Relaxed structures: ZrTiSnS6

Biaxial strain was applied to ZrTiSnS6 in the (0001) plane. Positive strain is tensile. The atoms and the rest of the lattice relaxed, so that the only stress is the imposed one.

ZrTiSnS6 (R3), relaxed in LDA (GPAW):
{"group": "R3", "cell": {"a": 6.114, "c": 16.828}, "sites": [["S", "9b", 0.0176, 0.6686, 0.0859], ["S", "9b", 0.0176, 0.3491, 0.9142], ["Sn", "3a", 0, 0, 0.6669], ["Ti", "3a", 0, 0, 0.3327], ["Zr", "3a", 0, 0, 0.0003]]}

ZrTiSnS6 (R3), -1% biaxial strain in the (0001) plane, relaxed in HSE06+D3 (VASP):
{"group": "R3", "cell": {"a": 6.136, "c": 18.088}, "sites": [["S", "9b", 0.0161, 0.6681, 0.2533], ["S", "9b", 0.0163, 0.349, 0.4133], ["Sn", "3a", 0, 0, 0.3336], ["Ti", "3a", 0, 0, 0.6664], ["Zr", "3a", 0, 0, 0.9999]]}

ZrTiSnS6 (R3), -1% biaxial strain in the (0001) plane, relaxed in rev-vdW-DF2 (VASP):
{"group": "R3", "cell": {"a": 6.159, "c": 17.514}, "sites": [["S", "9b", 0.0173, 0.6683, 0.0841], ["S", "9b", 0.018, 0.3487, 0.9159], ["Sn", "3a", 0, 0, 0.6665], ["Ti", "3a", 0, 0, 0.3331], ["Zr", "3a", 0, 0, 0.0004]]}

ZrTiSnS6 (R3), -1% biaxial strain in the (0001) plane, relaxed in r2SCAN+D3(BJ) (VASP):
{"group": "R3", "cell": {"a": 6.156, "c": 17.633}, "sites": [["S", "9b", 0.0001, 0.318, 0.7491], ["S", "9b", 0.0155, 0.6682, 0.2509], ["Sn", "3a", 0, 0, 0.3339], ["Ti", "3a", 0, 0, 0.6665], ["Zr", "3a", 0, 0, 0.9996]]}

ZrTiSnS6 (R3), +1% biaxial strain in the (0001) plane, relaxed in HSE06+D3 (VASP):
{"group": "R3", "cell": {"a": 6.26, "c": 17.918}, "sites": [["S", "9b", 0.016, 0.348, 0.4123], ["S", "9b", 0.0161, 0.6688, 0.2543], ["Sn", "3a", 0, 0, 0.3335], ["Ti", "3a", 0, 0, 0.6666], ["Zr", "3a", 0, 0, 0.9999]]}

ZrTiSnS6 (R3), +1% biaxial strain in the (0001) plane, relaxed in rev-vdW-DF2 (VASP):
{"group": "R3", "cell": {"a": 6.283, "c": 17.3}, "sites": [["S", "9b", 0.0167, 0.348, 0.9167], ["S", "9b", 0.0172, 0.6677, 0.0833], ["Sn", "3a", 0, 0, 0.667], ["Ti", "3a", 0, 0, 0.3317], ["Zr", "3a", 0, 0, 0.0011]]}

ZrTiSnS6 (R3), +1% biaxial strain in the (0001) plane, relaxed in r2SCAN+D3(BJ) (VASP):
{"group": "R3", "cell": {"a": 6.28, "c": 17.428}, "sites": [["S", "9b", 0.0007, 0.3188, 0.2518], ["S", "9b", 0.002, 0.682, 0.4149], ["Sn", "3a", 0, 0, 0.6662], ["Ti", "3a", 0, 0, 0.3334], ["Zr", "3a", 0, 0, 0.0003]]}

ZrTiSnS6 (R3), +2% biaxial strain in the (0001) plane, relaxed in HSE06+D3 (VASP):
{"group": "R3", "cell": {"a": 6.322, "c": 17.821}, "sites": [["S", "9b", 0.0158, 0.3476, 0.4118], ["S", "9b", 0.016, 0.6691, 0.2548], ["Sn", "3a", 0, 0, 0.3336], ["Ti", "3a", 0, 0, 0.6666], ["Zr", "3a", 0, 0, 0.9998]]}

ZrTiSnS6 (R3), +2% biaxial strain in the (0001) plane, relaxed in rev-vdW-DF2 (VASP):
{"group": "R3", "cell": {"a": 6.345, "c": 17.196}, "sites": [["S", "9b", 0.0006, 0.6848, 0.5838], ["S", "9b", 0.0021, 0.3204, 0.7495], ["Sn", "3a", 0, 0, 0.3317], ["Ti", "3a", 0, 0, 0.6717], ["Zr", "3a", 0, 0, 0.9968]]}

ZrTiSnS6 (R3), +2% biaxial strain in the (0001) plane, relaxed in r2SCAN+D3(BJ) (VASP):
{"group": "R3", "cell": {"a": 6.342, "c": 17.322}, "sites": [["S", "9b", 0.015, 0.3473, 0.4144], ["S", "9b", 0.0152, 0.6688, 0.2522], ["Sn", "3a", 0, 0, 0.3335], ["Ti", "3a", 0, 0, 0.6669], ["Zr", "3a", 0, 0, 0.9996]]}

ZrTiSnS6 (R3), +2% biaxial strain in the (0001) plane, relaxed in LDA (GPAW):
{"group": "R3", "cell": {"a": 6.237, "c": 16.577}, "sites": [["S", "9b", 0.0165, 0.3486, 0.9149], ["S", "9b", 0.017, 0.6679, 0.0851], ["Sn", "3a", 0, 0, 0.6672], ["Ti", "3a", 0, 0, 0.3321], ["Zr", "3a", 0, 0, 0.0005]]}

ZrTiSnS6 (R3), +2% biaxial strain in the (0001) plane, other dimensions held, relaxed in HSE06+D3 (VASP):
{"group": "R3", "cell": {"a": 6.322, "c": 18.002}, "sites": [["S", "9b", 0.0159, 0.3475, 0.4111], ["S", "9b", 0.0159, 0.669, 0.2555], ["Sn", "3a", 0, 0, 0.3335], ["Ti", "3a", 0, 0, 0.6666], ["Zr", "3a", 0, 0, 0.9999]]}

ZrTiSnS6 (R3), +2% biaxial strain in the (0001) plane, other dimensions held, relaxed in rev-vdW-DF2 (VASP):
{"group": "R3", "cell": {"a": 6.345, "c": 17.455}, "sites": [["S", "9b", 0.0005, 0.6852, 0.5849], ["S", "9b", 0.002, 0.3208, 0.7484], ["Sn", "3a", 0, 0, 0.3315], ["Ti", "3a", 0, 0, 0.6724], ["Zr", "3a", 0, 0, 0.9964]]}

ZrTiSnS6 (R3), +2% biaxial strain in the (0001) plane, other dimensions held, relaxed in r2SCAN+D3(BJ) (VASP):
{"group": "R3", "cell": {"a": 6.342, "c": 17.524}, "sites": [["S", "9b", 0.0151, 0.6686, 0.253], ["S", "9b", 0.0151, 0.3472, 0.4136], ["Sn", "3a", 0, 0, 0.3335], ["Ti", "3a", 0, 0, 0.6667], ["Zr", "3a", 0, 0, 0.9998]]}
